TaW2Mo (P4mm)

This crystal was modelled from NbW2Mo (P4mm; itself made from W by substitution) by replacing Nb by Ta.

Method
PBEsol: plane-wave DFT, gave the structure
SevenNet-l3i5: machine-learned potential, relaxed for itself

Computing times, on virtual CPUs of a shared Intel Xeon (Granite Rapids) server
Method | k-points | One run
PBEsol | 12×12×6 | 44 s on 1 CPU
r2SCAN | 12×12×6 | 58 s on 1 CPU
SevenNet-l3i5 | n/a | under 1 s on 1 CPU
One run is the wall time to compute the 4-atom cell from scratch, at fixed geometry with those k-points, plus any analysis of its bands, orbitals and charges, which differs between methods.

The plasma energy is the unscreened one, from the bands' slopes on the Fermi surface, which was sampled on a fine grid of its own, and not on the k-mesh. It is not the plasmon's energy, which is shifted by transitions between bands. Among metals that have been measured, Drude fits to optical data mostly come within 10% of such values for simple and noble metals. They are up to about 40% lower for transition metals and their compounds, and lower still for strongly correlated ones. The mean over directions is a root mean square. Spin-orbit coupling can matter with Ta and W: in tests on metals with 5d elements, it lowered the plasma energy by 5% typically and 17% at most. The resistivity is only the part that phonons cause in a perfect, ordered crystal, by the Boltzmann equation with harmonic phonons and no thermal expansion. In tests, half of 39 compounds measured 1.2 to 2 times PBEsol's, in part from their defects. A third measured more, carbides often several times as much, and a few somewhat less. Spin-orbit coupling is left out, and can matter with Ta or W: in tests with Ta, W, Re, Ir and Pt, leaving it out put the resistivity 4 to 36% low. The mean over directions is the inverse of the mean conductivity, and is near a polycrystal's value.

Structure
Tetragonal, P4mm (No. 99), with a = 3.172 Å, c = 6.361 Å
Ta 1b (1/2, 1/2, 0.749)
Mo 1a (0, 0, 0.496)
W 1a (0, 0, 0.005), 1b (1/2, 1/2, 0.251)

Stability
At 0 K, PBEsol finds no imaginary vibration in a supercell of 72 atoms.

Properties
Formation energy (eV/atom): PBEsol gives −0.112, SevenNet-l3i5 gives −0.132
Volume per atom (Å³): PBEsol gives 16.00, SevenNet-l3i5 gives 16.47
Resistivity from phonons at 300 K (mean over directions), in μΩ cm: PBEsol gives 3.95
Drude plasma energy (mean over directions), in eV: PBEsol gives 7.28

It has no band gap in PBEsol, and the states at the Fermi level are mainly W d and Mo d.